Relaxed structures: Fe3Pt

In Fe3Pt, every Fe atom was replaced by Ni or Cu. Each began in the structure of Fe3Pt, and the atoms and the lattice relaxed within its symmetry.

Fe3Pt (Pm-3m), spin-polarized, relaxed in r2SCAN (GPAW):
{"group": "Pm-3m", "cell": {"a": 3.757}, "sites": [["Fe", "3c", 0, 0.5, 0.5], ["Pt", "1a", 0, 0, 0]]}
